Computed properties of Sr3CoC3PN2 (Pm)

This crystal was built from Sr3CoC3N3 (P63/m) by replacing 33.3% of the N by P in an ordered pattern.

How was it computed?
Our DFT code relaxed the cell in HSE06, with our DFT code's soft PAW datasets, plane waves to 420 eV, Gaussian smearing of 0.02 eV. That geometry also served for G0W0@PBEsol (VASP).

Computing times, on virtual CPUs of a shared AMD EPYC server
Method | k-points | One run
HSE06 (our DFT code) | 3×3×4 | 3.1 min on 2 CPUs
r2SCAN (our DFT code) | 3×3×4 | 2 min on 1 CPU
r2SCAN+rVV10 (our DFT code) | 3×3×4 | 2.9 min on 2 CPUs
r2SCAN50 (our DFT code) | 2×2×3 | 4.8 min on 2 CPUs
G0W0@PBEsol (VASP) | 2×2×2 | not given
evGW0@PBEsol (VASP) | 1×1×2 | not given
One run is the wall time to compute the 20-atom cell from scratch, at fixed geometry with those k-points, plus any analysis of its bands, orbitals and charges, which differs between methods. Semilocal runs correct the energies, forces and stresses of r2SCAN50 (our DFT code) for a coarse k-mesh, and a single run's time leaves them out.

The G0W0@PBEsol k-mesh misses a band edge, which was reached by a step of 0.09 eV along the r2SCAN bands. The properties listed below are for a state with no moment on Co. The formation energy's elemental references include diamond-cubic C and orthorhombic P.

Where are the atoms?
Monoclinic, Pm (No. 6), with a = 8.792 Å, b = 5.553 Å, c = 8.950 Å, β = 118.5°
C 1a (0.822, 0, 0.530), 1b (0.145, 1/2, 0.473), 1b (0.519, 1/2, 0.662), 1a (0.452, 0, 0.301), 1a (0.711, 0, 0.160), 1b (0.323, 1/2, 0.868)
P 1a (0.969, 0, 0.738), 1a (0.795, 0, 0.024)
N 1b (0.017, 1/2, 0.332), 1b (0.639, 1/2, 0.629), 1a (0.315, 0, 0.303), 1b (0.334, 1/2, 0.009)
Co 1a (0.663, 0, 0.323), 1b (0.327, 1/2, 0.673)
Sr 1a (0.585, 0, 0.649), 1b (0.350, 1/2, 0.302), 1b (0.699, 1/2, 0.077), 1a (0.353, 0, 0.937), 1a (0.068, 0, 0.404), 1b (0.914, 1/2, 0.604)

What does the calculation predict?
Property | HSE06 | G0W0@PBEsol
Band gap (eV) | 1.05 | 1.20
Formation energy (eV/atom) | −0.422 | n/a
Volume per atom (Å³) | 19.20 | n/a
Harmonic-mean electron mass (m_e) | 1.064 | n/a

In HSE06 the gap is indirect. The self-consistent evGW0@PBEsol in the program VASP gives a band gap of 1.60 eV. r2SCAN50 typically makes a semiconductor's gap 2.2 eV too wide. The hybrid r2SCAN50 in our DFT code disagrees on the band gap, giving 3.01 eV. PBEsol in our DFT code disagrees on the band gap, giving 0.52 eV.